Relaxed structures: Y4Se5Te

One point defect at a time was put into Y4Se5Te: Se vacancy (site 2 of 3); Te-on-Se antisite (site 2 of 3); F interstitial. The perfect cell has 30 atoms. Its lattice was held, and the atoms relaxed.

Y4Se5Te (C2/m), relaxed in r2SCAN:
{"group": "C2/m", "cell": {"a": 17.954, "b": 4.16, "c": 8.55, "beta": 107.0}, "sites": [["Se", "2c", 0, 0, 0.5], ["Se", "4i", 0.1598, 0.5, 0.8737], ["Se", "4i", 0.1648, 0.5, 0.3326], ["Te", "2a", 0, 0, 0], ["Y", "4i", 0.006, 0.5, 0.2744], ["Y", "4i", 0.1847, 0, 0.1272]]}

Y4Se5Te (C2/m), relaxed in PBEsol:
{"group": "C2/m", "cell": {"a": 17.76, "b": 4.101, "c": 8.435, "beta": 107.67}, "sites": [["Se", "2c", 0, 0, 0.5], ["Se", "4i", 0.1588, 0.5, 0.8732], ["Se", "4i", 0.1675, 0.5, 0.3378], ["Te", "2a", 0, 0, 0], ["Y", "4i", 0.0078, 0.5, 0.2752], ["Y", "4i", 0.1855, 0, 0.128]]}

Y4Se5Te (C2/m), relaxed in r2SCAN+rVV10:
{"group": "C2/m", "cell": {"a": 17.896, "b": 4.147, "c": 8.462, "beta": 107.96}, "sites": [["Se", "2c", 0, 0, 0.5], ["Se", "4i", 0.159, 0.5, 0.8737], ["Se", "4i", 0.1678, 0.5, 0.3397], ["Te", "2a", 0, 0, 0], ["Y", "4i", 0.0079, 0.5, 0.2758], ["Y", "4i", 0.1862, 0, 0.1309]]}

A neutral Se vacancy (site 2 of 3) in Y4Se5Te (C2/m), 30-atom cell, relaxed in r2SCAN:
29
Lattice="-2.4809 -4.1602 8.1821 6.4959 2.0801 8.1619 -8.9768 6.2403 0.0202" pbc="T T T"
Se -3.244 2.205 1.16
Y -0.559 2.097 2.286
Se -6.841 4.187 2.763
Se -1.279 0.007 4.054
Se -4.67 2.145 5.475
Y -1.892 -2.068 5.871
Y -1.884 2.091 5.881
Y -5.354 0.004 7.133
Se 0.722 2.12 7.133
Se -8.252 4.133 7.125
Y 3.435 2.373 7.398
Y -5.537 3.88 7.419
Te -2.52 4.246 8.094
Te -2.531 8.237 8.064
Te -2.452 -0.016 8.156
Se 3.321 0.004 9.003
Y 0.489 -0.002 9.162
Y -8.575 2.073 9.206
Y 0.421 4.17 9.247
Se -5.746 1.962 9.338
Y -3.046 2.043 10.422
Y -3.092 6.253 10.477
Se -0.293 -2.093 10.888
Se -0.321 2.065 10.889
Se -3.74 -0.001 12.241
Se -3.792 4.142 12.222
Se 1.821 -0.052 13.629
Y -3.968 2.054 14.051
Se -1.637 2.064 15.343

A neutral Se vacancy (site 2 of 3) in Y4Se5Te (C2/m), 30-atom cell, relaxed in PBEsol:
29
Lattice="-2.4982 -4.1011 8.057 6.3817 2.0505 7.9888 -8.8799 6.1516 0.0682" pbc="T T T"
Se -3.203 2.192 1.164
Y -0.542 2.057 2.241
Se -6.744 4.131 2.793
Se -1.286 0.012 3.995
Se -4.675 2.123 5.362
Y -1.93 -2.039 5.783
Y -1.923 2.06 5.793
Y -5.34 0.006 7.023
Se 0.659 2.088 7.002
Se -8.214 4.08 7.038
Y 3.351 2.341 7.247
Y -5.521 3.825 7.318
Te -2.553 8.117 7.947
Te -2.465 -0.015 8.032
Te -2.538 4.187 7.982
Se 3.255 0.006 8.845
Y 0.449 -0.002 9.014
Y -8.526 2.043 9.091
Y 0.374 4.111 9.092
Se -5.724 1.917 9.217
Y -3.048 2.017 10.257
Y -3.082 6.168 10.331
Se -0.325 -2.066 10.74
Se -0.353 2.035 10.746
Se -3.773 -0.008 12.043
Se -3.82 4.084 12.032
Se 1.7 -0.057 13.343
Y -4.049 2.022 13.834
Se -1.719 2.029 15.076

A neutral Se vacancy (site 2 of 3) in Y4Se5Te (C2/m), 30-atom cell, relaxed in r2SCAN+rVV10:
29
Lattice="-2.5326 -4.1469 8.0737 6.415 2.0735 7.9883 -8.9475 6.2204 0.0854" pbc="T T T"
Se -3.223 2.196 1.159
Y -0.544 2.085 2.26
Se -6.799 4.184 2.828
Se -1.309 0.008 3.997
Se -4.721 2.137 5.364
Y -1.959 -2.061 5.786
Y -1.948 2.085 5.797
Y -5.408 0.005 7.028
Se 0.646 2.111 7.024
Se -8.296 4.126 7.072
Y 3.356 2.359 7.219
Y -5.583 3.876 7.305
Te -2.503 -0.017 8.049
Te -2.572 4.229 7.995
Te -2.588 8.216 7.962
Se 3.258 0.004 8.838
Y 0.438 -0.003 9.053
Y -8.597 2.067 9.14
Y 0.374 4.158 9.134
Se -5.779 1.959 9.226
Y -3.088 2.04 10.287
Y -3.126 6.233 10.347
Se -0.335 -2.097 10.781
Se -0.372 2.059 10.779
Se -3.82 -0.005 12.072
Se -3.88 4.131 12.054
Se 1.685 -0.05 13.345
Y -4.11 2.046 13.86
Se -1.764 2.051 15.112

A neutral Te-on-Se antisite (site 2 of 3) in Y4Se5Te (C2/m), 30-atom cell, relaxed in r2SCAN:
30
Lattice="-2.4809 -4.1602 8.1821 6.4959 2.0801 8.1619 -8.9768 6.2403 0.0202" pbc="T T T"
Se -3.194 2.096 1.074
Y -0.574 2.078 2.244
Se -6.871 4.137 2.732
Se -1.238 -0.001 4.094
Te -4.695 6.242 5.199
Se -4.623 2.063 5.471
Y -1.908 -2.082 5.938
Y -1.917 2.082 5.931
Se 0.693 2.091 7.145
Y -5.464 0.001 7.171
Y 3.481 2.127 7.17
Se -8.286 4.137 7.184
Y -5.502 4.111 7.183
Te -2.475 0.003 8.182
Te -2.49 4.164 8.173
Te -2.481 8.314 8.182
Y 0.516 0.005 9.204
Se 3.309 -0.003 9.183
Y 0.506 4.155 9.22
Y -8.457 2.081 9.285
Se -5.66 2.066 9.251
Y -3.041 2.083 10.428
Y -3.072 6.241 10.421
Se -0.36 -2.052 10.895
Se -0.338 2.075 10.903
Se -3.671 -0.004 12.283
Se -3.682 4.167 12.28
Se 1.88 0.015 13.642
Y -4.303 2.08 14.129
Se -1.752 2.092 15.355

A neutral Te-on-Se antisite (site 2 of 3) in Y4Se5Te (C2/m), 30-atom cell, relaxed in PBEsol:
30
Lattice="-2.4982 -4.1011 8.057 6.3817 2.0505 7.9888 -8.8799 6.1516 0.0682" pbc="T T T"
Se -3.153 2.068 1.077
Y -0.559 2.049 2.213
Se -6.776 4.072 2.771
Se -1.245 -0.001 4.033
Te -4.712 6.152 5.084
Se -4.638 2.036 5.359
Y -1.945 -2.052 5.841
Y -1.953 2.053 5.834
Se 0.636 2.059 7.011
Y 3.399 2.099 7.027
Y -5.451 0 7.072
Y -5.493 4.049 7.087
Se -8.25 4.073 7.11
Te -2.509 4.108 8.047
Te -2.491 0.002 8.057
Te -2.494 8.196 8.057
Y 0.47 0.006 9.049
Se 3.24 -0.003 9.007
Se -5.632 2.034 9.13
Y 0.458 4.094 9.06
Y -8.402 2.051 9.194
Y -3.036 2.055 10.273
Y -3.07 6.153 10.268
Se -0.381 -2.018 10.761
Se -0.355 2.047 10.761
Se -3.701 -0.002 12.095
Se -3.715 4.106 12.091
Se 1.751 0.012 13.356
Y -4.357 2.051 13.908
Se -1.829 2.069 15.106

A neutral Te-on-Se antisite (site 2 of 3) in Y4Se5Te (C2/m), 30-atom cell, relaxed in r2SCAN+rVV10:
30
Lattice="-2.5326 -4.1469 8.0737 6.415 2.0735 7.9883 -8.9475 6.2204 0.0854" pbc="T T T"
Te -8.942 6.216 0.089
Se -3.178 2.091 1.079
Y -0.566 2.073 2.22
Se -6.847 4.108 2.796
Se -1.264 -0.002 4.039
Te -4.739 6.222 5.097
Se -4.684 2.057 5.358
Y -1.972 -2.076 5.85
Y -1.986 2.076 5.839
Se 0.626 2.085 7.022
Y 3.405 2.121 7.007
Y -5.514 0.002 7.066
Se -8.327 4.113 7.143
Y -5.555 4.095 7.08
Te -2.529 0.004 8.069
Te -2.544 4.149 8.062
Se 3.243 -0.005 9.011
Y 0.46 0.007 9.078
Se -5.686 2.059 9.145
Y 0.451 4.139 9.098
Y -8.472 2.075 9.265
Y -3.074 2.077 10.3
Y -3.116 6.219 10.289
Se -0.416 -2.027 10.784
Se -0.38 2.067 10.79
Se -3.747 -0.001 12.122
Se -3.762 4.152 12.118
Se 1.743 0.012 13.361
Y -4.411 2.074 13.94
Se -1.87 2.096 15.145

A neutral F interstitial in Y4Se5Te (C2/m), 30-atom cell, relaxed in r2SCAN:
31
Lattice="-2.4809 -4.1602 8.1821 6.4959 2.0801 8.1619 -8.9768 6.2403 0.0202" pbc="T T T"
Se -3.086 2.07 0.864
Y -0.523 2.084 2.148
Se -6.889 4.114 2.614
Se -1.173 -0.031 3.999
Se -4.622 2.221 5.495
Se -4.587 6.109 5.503
Y -1.866 2.071 5.765
Y -1.723 -2.064 5.967
Y 3.52 2.109 6.923
Y -5.436 -0.036 6.953
Se 0.732 2.079 7.028
Se -8.104 4.189 7.2
Y -5.316 4.168 7.531
Te -2.224 4.136 7.946
Te -2.457 0.059 8.113
Y 0.507 0.046 9.148
Se 3.256 0.335 9.143
Y -8.463 2.037 9.144
Y 0.637 4.14 9.146
Se -5.714 1.758 9.16
F -4.303 4.164 9.958
Y -3.162 2.271 10.349
Y -3.187 6.06 10.368
Se -0.289 -2.089 10.835
Se -0.385 2.121 10.816
Se -3.689 0.028 12.129
Se -3.176 4.184 12.603
Se 2.066 -0.011 13.46
Y -4.315 2.09 14.032
Se -1.717 2.031 15.26
Te -4.944 4.118 16.318

A neutral F interstitial in Y4Se5Te (C2/m), 30-atom cell, relaxed in PBEsol:
31
Lattice="-2.4982 -4.1011 8.057 6.3817 2.0505 7.9888 -8.8799 6.1516 0.0682" pbc="T T T"
Se -3.019 2.04 0.818
Se -6.808 4.063 2.655
Se -1.172 -0.029 3.937
Se -4.645 2.233 5.398
Se -4.61 5.976 5.408
Y -1.922 2.041 5.673
Y -1.738 -2.037 5.88
Y 3.418 2.079 6.718
Y -5.439 -0.039 6.794
Se 0.652 2.064 6.92
Se -8.048 4.131 7.125
Y -5.29 4.108 7.493
Te -2.219 4.087 7.85
Te -2.487 0.064 7.986
Te -2.496 8.158 8.006
Y 0.458 0.049 9.007
Se 3.182 0.39 8.966
Se -5.689 1.672 9.03
Y -8.415 2.002 9.038
Y 0.618 4.081 9.04
F -4.366 4.103 9.808
Y -2.995 -2.044 10.177
Y -3.163 2.236 10.193
Y -3.19 5.976 10.207
Se -0.307 -2.065 10.701
Se -0.415 2.084 10.698
Se -3.721 0.03 11.944
Se -3.139 4.121 12.419
Se 1.976 -0.013 13.143
Y -4.39 2.073 13.804
Se -1.811 1.983 15.015

A neutral F interstitial in Y4Se5Te (C2/m), 30-atom cell, relaxed in r2SCAN+rVV10:
31
Lattice="-2.5326 -4.1469 8.0737 6.415 2.0735 7.9883 -8.9475 6.2204 0.0854" pbc="T T T"
Se -3.056 2.062 0.844
Se -6.856 4.105 2.691
Se -1.186 -0.03 3.944
Se -4.687 2.235 5.395
Se -4.654 6.066 5.401
Y -1.937 2.064 5.678
Y -1.772 -2.056 5.881
Y 3.428 2.102 6.723
Y -5.499 -0.036 6.824
Se 0.653 2.076 6.928
Se -8.136 4.179 7.165
Y -5.357 4.156 7.475
Te -2.256 4.127 7.853
Te -2.509 0.062 8.004
Y 0.456 0.048 9.05
Se 3.192 0.373 8.974
Se -5.751 1.718 9.06
Y -8.488 2.024 9.099
Y 0.6 4.127 9.058
F -4.393 4.152 9.79
Y -3.04 -2.07 10.2
Y -3.207 2.266 10.211
Y -3.231 6.04 10.223
Se -0.331 -2.088 10.741
Se -0.433 2.111 10.728
Se -3.757 0.029 11.969
Se -3.24 4.168 12.431
Se 1.948 -0.008 13.162
Y -4.442 2.086 13.829
Se -1.848 2.012 15.045
Te -5.049 4.104 16.095
